Relaxed structures: Pd2B

A uniaxial stress strained Pd2B along [010]. Positive strain is tensile. The atoms and the rest of the lattice relaxed, so that the only stress is the imposed one.

Pd2B (Pnnm), -0.8% uniaxial strain along [010], relaxed in r2SCAN (VASP):
{"group": "Pnnm", "cell": {"a": 4.747, "b": 5.092, "c": 3.159}, "sites": [["B", "2a", 0, 0, 0], ["Pd", "4g", 0.2441, 0.8445, 0.5]]}

Pd2B (Pnnm), -0.8% uniaxial strain along [010], relaxed in PBEsol (GPAW):
{"group": "Pnnm", "cell": {"a": 4.726, "b": 5.045, "c": 3.126}, "sites": [["B", "2a", 0, 0, 0], ["Pd", "4g", 0.2473, 0.8459, 0.5]]}

Pd2B (Pnnm), -1.6% uniaxial strain along [010], relaxed in r2SCAN (VASP):
{"group": "Pnnm", "cell": {"a": 4.775, "b": 5.051, "c": 3.164}, "sites": [["B", "2a", 0, 0, 0], ["Pd", "4g", 0.2437, 0.8452, 0.5]]}

Pd2B (Pnnm), -1.6% uniaxial strain along [010], relaxed in PBEsol (GPAW):
{"group": "Pnnm", "cell": {"a": 4.753, "b": 5.005, "c": 3.132}, "sites": [["B", "2a", 0, 0, 0], ["Pd", "4g", 0.2469, 0.8469, 0.5]]}

Pd2B (Pnnm), -2.4% uniaxial strain along [010], relaxed in r2SCAN (VASP):
{"group": "Pnnm", "cell": {"a": 4.802, "b": 5.01, "c": 3.17}, "sites": [["B", "2a", 0, 0, 0], ["Pd", "4g", 0.2433, 0.8461, 0.5]]}

Pd2B (Pnnm), -2.4% uniaxial strain along [010], relaxed in PBEsol (GPAW):
{"group": "Pnnm", "cell": {"a": 4.78, "b": 4.964, "c": 3.138}, "sites": [["B", "2a", 0, 0, 0], ["Pd", "4g", 0.2465, 0.848, 0.5]]}

Pd2B (Pnnm), -2.4% uniaxial strain along [010], other dimensions held, relaxed in r2SCAN (VASP):
{"group": "Pnnm", "cell": {"a": 4.719, "b": 5.01, "c": 3.154}, "sites": [["B", "2a", 0, 0, 0], ["Pd", "4g", 0.2459, 0.8461, 0.5]]}

Pd2B (Pnnm), -2.4% uniaxial strain along [010], other dimensions held, relaxed in PBEsol (GPAW):
{"group": "Pnnm", "cell": {"a": 4.699, "b": 4.964, "c": 3.121}, "sites": [["B", "2a", 0, 0, 0], ["Pd", "4g", 0.2486, 0.8476, 0.5]]}
